Crystal record: Ti2TaNb2N5 (C2/m)

The starting structure is that of NbN (Fm-3m), with 1/5 of the Nb replaced by Ta and 2/5 of the Nb replaced by Ti in one ordered arrangement.

Method
We optimised the atoms and lattice with plane-wave PBEsol in VASP, keeping the symmetry. For comparison we relaxed it with the machine-learned potential SevenNet-l3i5.

Computing times, on virtual CPUs of a shared server
Method | k-points | One run
PBEsol (VASP) | 11×11×11 | 4.5 min on 12 CPUs
SevenNet-l3i5 | n/a | 1 s on 1 CPU
One run is the wall time to compute the 10-atom cell from scratch, at fixed geometry with those k-points, plus any analysis of its bands, orbitals and charges, which differs between methods.

A machine-learned potential finds that this structure, once disturbed, distorts and gains at least 9 meV per atom. The density of states is a broadened average over interpolated bands, and can be 20% or more from the value at the Fermi level itself. The k-mesh alone can make changes of about 3% in the density of states, so its trend here is hardly resolved.

Structure
{"space_group": "C2/m (No. 12)", "abc_angstrom": [10.127, 3.037, 7.523], "angles": [90, 119.74, 90], "sites": [["N", "4i", 0.2962, 0, 0.211], ["N", "4i", 0.1036, 0, 0.4023], ["N", "2b", 0, 0.5, 0], ["Ti", "4i", 0.6958, 0, 0.3018], ["Nb", "4i", 0.8938, 0, 0.0962], ["Ta", "2d", 0, 0.5, 0.5]]}

Properties
Property | Method and value
Formation energy (eV/atom) | PBEsol gives −1.508, SevenNet-l3i5 gives −1.283
Volume per atom (Å³) | PBEsol gives 10.04, SevenNet-l3i5 gives 10.41
Bulk modulus (GPa) | SevenNet-l3i5 gives 300
Density of states at E_F (states/eV per atom) | PBEsol gives 0.42

It has no band gap in PBEsol, and the states at the Fermi level are mainly Ti d and Nb d.

Stability
At 0 K, SevenNet-l3i5 finds it unstable, with imaginary vibration in a supercell of 40 atoms (down to 54i cm⁻¹).